Ta2MoWCN (Pm)

Ta2MoWCN was derived from Ta2W2CN (P2/m; itself made from Ta2N by substitution) by making a 1 + 1 superlattice of W and Mo (100) planes (on the ordered crystal's own axes).

Method
VASP relaxed the cell in r2SCAN, with PBE PAW potentials (C, N, Mo_sv, Ta_pv, W_sv), a 520 eV cutoff, Gaussian smearing of 0.1 eV. A copy was also relaxed with the machine-learned potential PET-MAD-S 1.6.

Computing times, on virtual CPUs of a shared server
Method | k-points | One run
r2SCAN (VASP) | 11×7×7 | not given
r2SCAN (GPAW) | 11×7×7 | 7.4 min on 8 CPUs
SCAN (VASP) | 11×7×7 | not given
PET-MAD-S 1.6 | n/a | 1 s on 1 CPU
One run is the wall time to compute the 6-atom cell from scratch, at fixed geometry with those k-points, plus any analysis of its bands, orbitals and charges, which differs between methods.

The density of states is a broadened average over interpolated bands, and can be 20% or more from the value at the Fermi level itself. The formation energy's elemental references include diamond-cubic C.

Structure
The crystal is monoclinic (Pm). Its primitive cell in extended XYZ format, in Å:
6
Lattice="-3.0686 0 0 0 0.0054 -4.7562 0 -5.3427 -0.0034" pbc="T T T"
C 0 -5.323 -0.006
N -1.534 -2.698 -0.007
Ta 0 -1.778 -1.191
Ta 0 -3.553 -3.538
Mo -1.534 -0.811 -3.544
W -1.534 -4.526 -1.239

Stability
At 0 K, PET-MAD-S 1.6 finds no imaginary vibration in a supercell of 48 atoms.

Properties
Property | Method and value
Formation energy (eV/atom) | r2SCAN gives −0.482, PET-MAD-S 1.6 gives −0.509
Volume per atom (Å³) | r2SCAN gives 13.00, PET-MAD-S 1.6 gives 12.91
Bulk modulus (GPa) | PET-MAD-S 1.6 gives 272
Density of states within 0.4 eV of E_F (states/eV per atom) | r2SCAN gives 0.45

It has no band gap in r2SCAN, and the states at the Fermi level are mainly Mo d, Ta d and W d.